Triclinic Pb3HgS4 from first principles

This crystal was built from Pb3HgTe4 (C2/m; itself made from PbTe by substitution) by rearranging the Hg and Pb atoms into a pattern of space group P1, then replacing Te by S.

VASP relaxed the cell in r2SCAN, with PBE PAW potentials (S, Hg, Pb_d), a 450 eV cutoff, Gaussian smearing of 0.02 eV. That geometry also served for the hybrid HSE06 (VASP).

Computing times, on virtual CPUs of a shared Intel Xeon server
Method | k-points | One run
r2SCAN (VASP) | 3×3×3 | not given
r2SCAN (GPAW) | 3×3×3 | 7.2 min on 8 CPUs
SCAN (VASP) | 3×3×3 | not given
MS-PBEl (VASP) | 3×3×3 | not given
Hartree-Fock (VASP) | 2×2×2 | not given
HSE06 (VASP) | 2×2×2 | not given
One run is the wall time to compute the 16-atom cell from scratch, at fixed geometry with those k-points, plus any analysis of its bands, orbitals and charges, which differs between methods. Semilocal runs correct the energies, forces and stresses of HSE06 (VASP) for a coarse k-mesh, and a single run's time leaves them out.

Spin-orbit coupling is left out of the properties listed below, though the crystal holds Hg and Pb. The formation energy's elemental references include the S8 molecule. The HSE06 k-mesh is coarse, which can put its gap about 0.05 eV off.

The crystal is triclinic (P1). Its primitive cell in POSCAR format:
Pb3HgS4
1.0
7.0552 -2.0402 0.0833
-1.1817 4.1244 6.9816
-1.2798 -4.3547 7.1012
S Pb Hg
8 6 2
Direct
0.7448 0.7627 0.862
0.7452 0.2444 0.4189
0.8116 0.2931 0.8855
0.7072 0.7891 0.3414
0.1985 0.6814 0.116
0.232 0.2652 0.6075
0.2987 0.2065 0.1314
0.2818 0.7701 0.6315
0.9953 0.9969 0.9999
0.0016 0.5037 0.4968
0.9883 0.9989 0.5083
0.4999 0.5083 0.7475
0.4924 0.4867 0.2497
0.4949 0.9946 0.7578
0.0043 0.4982 0.9905
0.5033 0.0002 0.2555

Property | r2SCAN | HSE06
Band gap (eV) | 1.03 | 1.28
Formation energy (eV/atom) | −0.535 | n/a
Volume per atom (Å³) | 26.44 | n/a
Harmonic-mean electron mass (m_e) | 0.295 | n/a

In r2SCAN the gap is nearly direct; the valence edge is mainly S p and Pb s; the conduction edge is mainly Pb p and S s. Hartree-Fock typically makes a semiconductor's gap 5.9 eV too wide. Hartree-Fock in the program VASP disagrees on the band gap, giving 5.98 eV. PBEsol in the program VASP disagrees on the band gap, giving 0.40 eV.

At 0 K, the machine-learned potential PET-OMAD-S finds no imaginary vibration at the zone centre.